Relaxed structures from a DFT study of interstitial Mg in GaSb (F-43m)

They can include metastable forms and reference structures, such as a clean host or a free molecule. Learned potentials proposed many of the starting structures, and made any amorphous part.

A periodic cell (Ga27MgSb27, charge +1, net moment 1 μB), relaxed in DD-RSH-CAM:
55
Lattice="9.157 0 -9.157 0 9.157 -9.157 9.157 9.157 0" pbc="T T T"
Sb 10.648 10.675 -16.794
Sb 13.707 13.732 -16.799
Sb 16.765 16.786 -16.783
Ga 12.17 9.16 -15.268
Ga 18.297 15.271 -15.268
Sb 10.658 7.636 -13.729
Sb 7.598 10.693 -13.73
Sb 13.709 10.695 -13.736
Sb 10.653 13.731 -13.737
Mg 13.707 13.716 -13.742
Sb 16.778 13.728 -13.737
Sb 13.705 16.809 -13.733
Ga 12.181 6.11 -12.21
Ga 9.126 9.161 -12.233
Ga 15.247 9.162 -12.196
Ga 18.293 12.194 -12.191
Ga 6.16 6.175 -12.126
Ga 12.088 12.097 -12.114
Sb 10.662 4.583 -10.684
Sb 13.707 7.633 -10.688
Sb 4.556 10.693 -10.687
Sb 16.769 10.678 -10.671
Sb 7.596 13.747 -10.694
Sb 13.708 13.729 -10.665
Sb 10.658 16.787 -10.672
Sb 7.649 7.685 -10.629
Sb 10.573 10.627 -10.592
Ga 12.165 3.036 -9.16
Ga 9.128 6.068 -9.153
Ga 15.246 6.123 -9.16
Ga 18.284 9.146 -9.154
Ga 6.046 9.163 -9.152
Ga 12.217 9.166 -9.153
Ga 9.131 12.259 -9.156
Ga 15.251 12.196 -9.146
Ga 12.176 15.272 -9.145
Sb 10.598 7.704 -7.687
Sb 7.698 10.626 -7.712
Sb 7.6 4.581 -7.617
Sb 4.553 7.635 -7.62
Sb 13.712 10.691 -7.617
Sb 10.67 13.742 -7.617
Ga 12.091 6.19 -6.201
Ga 6.17 12.097 -6.205
Ga 9.129 3.037 -6.116
Ga 6.075 6.11 -6.098
Ga 9.133 9.164 -6.068
Ga 15.251 9.163 -6.114
Ga 12.188 12.215 -6.095
Sb 4.55 4.589 -4.575
Sb 7.601 7.631 -4.575
Sb 10.668 10.69 -4.571
Ga 6.073 3.063 -3.055
Ga 9.134 6.121 -3.041
Ga 12.168 9.163 -3.03

A periodic cell (Ga27MgSb27), relaxed in DD-RSH-CAM:
55
Lattice="9.157 0 -9.157 0 9.157 -9.157 9.157 9.157 0" pbc="T T T"
Sb 10.665 10.703 -16.776
Sb 13.742 13.712 -16.756
Sb 16.777 16.806 -16.768
Ga 9.133 6.132 -15.215
Ga 6.089 9.155 -15.234
Ga 12.198 9.19 -15.241
Mg 13.707 13.629 -13.752
Sb 16.748 13.688 -13.775
Sb 10.666 7.677 -13.705
Sb 7.609 10.699 -13.715
Sb 13.712 10.756 -13.728
Sb 10.692 13.713 -13.709
Sb 13.705 16.761 -13.735
Ga 9.146 3.076 -12.195
Ga 12.201 6.148 -12.187
Ga 3.053 9.155 -12.187
Ga 9.116 9.163 -12.19
Ga 15.245 9.209 -12.201
Ga 6.147 6.106 -12.135
Ga 12.015 11.972 -12.062
Sb 10.679 4.606 -10.673
Sb 7.623 7.644 -10.665
Sb 13.717 7.689 -10.664
Sb 4.576 10.7 -10.669
Sb 16.782 10.711 -10.662
Sb 13.669 13.693 -10.693
Sb 7.599 13.813 -10.692
Sb 10.675 16.804 -10.66
Sb 10.468 10.602 -10.463
Ga 6.111 9.172 -9.162
Ga 9.143 0.017 -9.141
Ga 6.093 3.077 -9.142
Ga 12.193 3.062 -9.147
Ga 3.079 6.141 -9.146
Ga 9.144 6.105 -9.148
Ga 15.226 6.144 -9.13
Ga 12.216 9.198 -9.116
Ga 9.161 12.387 -9.132
Sb 7.85 10.599 -7.808
Sb 10.627 7.715 -7.666
Sb 7.616 4.607 -7.612
Sb 4.588 7.688 -7.614
Sb 13.738 10.712 -7.595
Sb 10.713 13.818 -7.576
Ga 6.224 11.959 -6.28
Ga 12.087 6.149 -6.213
Ga 3.058 3.083 -6.073
Ga 9.135 3.062 -6.092
Ga 6.105 6.15 -6.088
Ga 9.189 9.188 -6.064
Sb 4.58 4.628 -4.554
Sb 7.629 7.689 -4.569
Sb 10.7 10.712 -4.543
Ga 9.165 6.141 -3.064
Ga 6.096 3.075 -3.033
